Trigonal Ge7S5SeTe from first principles

This crystal was modelled from Pb7S5SeTe (R3m; itself made from PbS by substitution) by replacing Pb by Ge.

The DFT code relaxed the cell in PBEsol, with the DFT code's soft PAW datasets, plane waves to 420 eV, Gaussian smearing of 0.02 eV. A copy was also relaxed with the hybrid HSE06, the machine-learned potential MACE-MPA-0 and r2SCAN.

Computing times, on virtual CPUs of a shared AMD EPYC server
Method | k-points | One run
PBEsol | 8×8×8 | 2.9 min on 1 CPU
r2SCAN | 8×8×8 | 92 s on 2 CPUs
PBE0 | 4×4×4 | 1.7 min on 4 CPUs
HSE06 | 4×4×4 | 79 s on 4 CPUs
MACE-MPA-0 | n/a | under 1 s on 1 CPU
One run is the wall time to compute the 14-atom cell from scratch, at fixed geometry with those k-points, plus any analysis of its bands, orbitals and charges, which differs between methods. Semilocal runs correct the energies, forces and stresses of PBE0 and HSE06 for a coarse k-mesh, and a single run's time leaves them out.

Spin-orbit coupling is left out of the properties listed below, though the crystal holds Te. The formation energy's elemental references include the S8 molecule. The HSE06 k-mesh is coarse, which can put its gap about 0.1 eV off.

Property | PBEsol | HSE06 | MACE-MPA-0 | r2SCAN
Band gap (eV) | 0.21 | 0.49 | n/a | 0.30
Formation energy (eV/atom) | −0.240 | −0.124 | −0.182 | −0.146
Volume per atom (Å³) | 20.61 | 22.20 | 22.54 | 22.62
Bulk modulus (GPa) | 50 | n/a | 36 | 31
Harmonic-mean electron mass (m_e) | n/a | 0.268 | n/a | 0.275
Harmonic-mean hole mass (m_e) | n/a | 0.53 | n/a | 0.58
Shear modulus (GPa) | 33 | n/a | 16 | 20
Debye temperature from elasticity (K) | 310 | n/a | 218 | 245

The polar vibrations of monochalcogenides of Ge, Sn or Pb are sensitive to the pseudopotential, the basis and, with a narrow gap or none, the k-mesh. Under one functional, two programs can differ on them by tens of cm⁻¹, and even on whether the cell is stable, so a difference between methods needn't come from the functional. At 0 K, PBEsol finds no imaginary vibration at the zone centre.

Trigonal, R3m (No. 160, hexagonal axes), with a = 3.846 Å, c = 67.585 Å
S 3a (0, 0, 0.3516), 3a (0, 0, 0.7859), 3a (0, 0, 0.2143), 3a (0, 0, 0.9268), 3a (0, 0, 0.6393)
Se 3a (0, 0, 0.5003)
Te 3a (0, 0, 0.0695)
Ge 3a (0, 0, 0.9991), 3a (0, 0, 0.7114), 3a (0, 0, 0.4336), 3a (0, 0, 0.1456), 3a (0, 0, 0.8618), 3a (0, 0, 0.5742), 3a (0, 0, 0.2867)